Relaxed structures: Al3Ni2

In Al3Ni2, one Al atom in 18 (6-fold site) was replaced by Sc or Zr. All runs used one cell of 30 atoms, in which the atoms and the lattice relaxed.

Al3Ni2 (P-3m1), relaxed in mBEEF (VASP):
{"group": "P-3m1", "cell": {"a": 3.974, "c": 4.878}, "sites": [["Al", "1a", 0, 0, 0], ["Al", "2d", "1/3", "2/3", 0.648], ["Ni", "2d", "1/3", "2/3", 0.1472]]}

Sc substituting for Al (6-fold site) in Al3Ni2 (P-3m1), 1 in 18, relaxed in r2SCAN (our DFT code):
{"group": "P-31m", "cell": {"a": 6.996, "c": 9.758}, "sites": [["Al", "1b", 0, 0, 0.5], ["Al", "2c", "1/3", "2/3", 0], ["Al", "2d", "1/3", "2/3", 0.5], ["Al", "6k", 0, 0.3311, 0.3248], ["Al", "6k", 0, 0.3376, 0.8214], ["Ni", "6k", 0, 0.3333, 0.5723], ["Ni", "6k", 0, 0.341, 0.0745], ["Sc", "1a", 0, 0, 0]]}

Sc substituting for Al (6-fold site) in Al3Ni2 (P-3m1), 1 in 18, relaxed in PBEsol (our DFT code):
{"group": "P-31m", "cell": {"a": 6.984, "c": 9.754}, "sites": [["Al", "1b", 0, 0, 0.5], ["Al", "2c", "1/3", "2/3", 0], ["Al", "2d", "1/3", "2/3", 0.5], ["Al", "6k", 0, 0.3316, 0.3246], ["Al", "6k", 0, 0.3366, 0.8213], ["Ni", "6k", 0, 0.3333, 0.5721], ["Ni", "6k", 0, 0.3407, 0.0743], ["Sc", "1a", 0, 0, 0]]}

Sc substituting for Al (6-fold site) in Al3Ni2 (P-3m1), 1 in 18, relaxed in mBEEF (VASP):
{"group": "P-31m", "cell": {"a": 6.961, "c": 9.738}, "sites": [["Al", "1b", 0, 0, 0.5], ["Al", "2c", "1/3", "2/3", 0], ["Al", "2d", "1/3", "2/3", 0.5], ["Al", "6k", 0, 0.3313, 0.3248], ["Al", "6k", 0, 0.3378, 0.8211], ["Ni", "6k", 0, 0.3334, 0.5729], ["Ni", "6k", 0, 0.3423, 0.0748], ["Sc", "1a", 0, 0, 0]]}

Sc substituting for Al (6-fold site) in Al3Ni2 (P-3m1), 1 in 18, relaxed in HISS (our DFT code):
{"group": "P-31m", "cell": {"a": 6.954, "c": 9.758}, "sites": [["Al", "1b", 0, 0, 0.5], ["Al", "2c", "1/3", "2/3", 0], ["Al", "2d", "1/3", "2/3", 0.5], ["Al", "6k", 0, 0.3308, 0.3257], ["Al", "6k", 0, 0.338, 0.8209], ["Ni", "6k", 0, 0.3334, 0.5719], ["Ni", "6k", 0, 0.3414, 0.074], ["Sc", "1a", 0, 0, 0]]}

Sc substituting for Al (6-fold site) in Al3Ni2 (P-3m1), 1 in 18, relaxed in HSE06 (our DFT code):
{"group": "P-31m", "cell": {"a": 6.983, "c": 9.788}, "sites": [["Al", "1b", 0, 0, 0.5], ["Al", "2c", "1/3", "2/3", 0], ["Al", "2d", "1/3", "2/3", 0.5], ["Al", "6k", 0, 0.3311, 0.3254], ["Al", "6k", 0, 0.3375, 0.8209], ["Ni", "6k", 0, 0.3334, 0.5721], ["Ni", "6k", 0, 0.3413, 0.0742], ["Sc", "1a", 0, 0, 0]]}

Zr substituting for Al (6-fold site) in Al3Ni2 (P-3m1), 1 in 18, relaxed in r2SCAN (our DFT code):
{"group": "P-31m", "cell": {"a": 7.022, "c": 9.745}, "sites": [["Al", "1b", 0, 0, 0.5], ["Al", "2c", "1/3", "2/3", 0], ["Al", "2d", "1/3", "2/3", 0.5], ["Al", "6k", 0, 0.3303, 0.3252], ["Al", "6k", 0, 0.3403, 0.8201], ["Ni", "6k", 0, 0.3332, 0.5722], ["Ni", "6k", 0, 0.3408, 0.0747], ["Zr", "1a", 0, 0, 0]]}

Zr substituting for Al (6-fold site) in Al3Ni2 (P-3m1), 1 in 18, relaxed in PBEsol (our DFT code):
{"group": "P-31m", "cell": {"a": 7.009, "c": 9.742}, "sites": [["Al", "1b", 0, 0, 0.5], ["Al", "2c", "1/3", "2/3", 0], ["Al", "2d", "1/3", "2/3", 0.5], ["Al", "6k", 0, 0.3307, 0.325], ["Al", "6k", 0, 0.3393, 0.82], ["Ni", "6k", 0, 0.3333, 0.5719], ["Ni", "6k", 0, 0.3406, 0.0745], ["Zr", "1a", 0, 0, 0]]}

Zr substituting for Al (6-fold site) in Al3Ni2 (P-3m1), 1 in 18, relaxed in mBEEF (VASP):
{"group": "P-31m", "cell": {"a": 6.982, "c": 9.723}, "sites": [["Al", "1b", 0, 0, 0.5], ["Al", "2c", "1/3", "2/3", 0], ["Al", "2d", "1/3", "2/3", 0.5], ["Al", "6k", 0, 0.3305, 0.3252], ["Al", "6k", 0, 0.3406, 0.82], ["Ni", "6k", 0, 0.333, 0.5728], ["Ni", "6k", 0, 0.3408, 0.0749], ["Zr", "1a", 0, 0, 0]]}

Zr substituting for Al (6-fold site) in Al3Ni2 (P-3m1), 1 in 18, relaxed in HISS (our DFT code):
{"group": "P-31m", "cell": {"a": 6.986, "c": 9.722}, "sites": [["Al", "1b", 0, 0, 0.5], ["Al", "2c", "1/3", "2/3", 0], ["Al", "2d", "1/3", "2/3", 0.5], ["Al", "6k", 0, 0.3299, 0.3259], ["Al", "6k", 0, 0.3406, 0.8198], ["Ni", "6k", 0, 0.3332, 0.5718], ["Ni", "6k", 0, 0.3409, 0.0738], ["Zr", "1a", 0, 0, 0]]}

Zr substituting for Al (6-fold site) in Al3Ni2 (P-3m1), 1 in 18, relaxed in HSE06 (our DFT code):
{"group": "P-31m", "cell": {"a": 7.013, "c": 9.757}, "sites": [["Al", "1b", 0, 0, 0.5], ["Al", "2c", "1/3", "2/3", 0], ["Al", "2d", "1/3", "2/3", 0.5], ["Al", "6k", 0, 0.3303, 0.3256], ["Al", "6k", 0, 0.3402, 0.8198], ["Ni", "6k", 0, 0.3332, 0.5719], ["Ni", "6k", 0, 0.3407, 0.0742], ["Zr", "1a", 0, 0, 0]]}
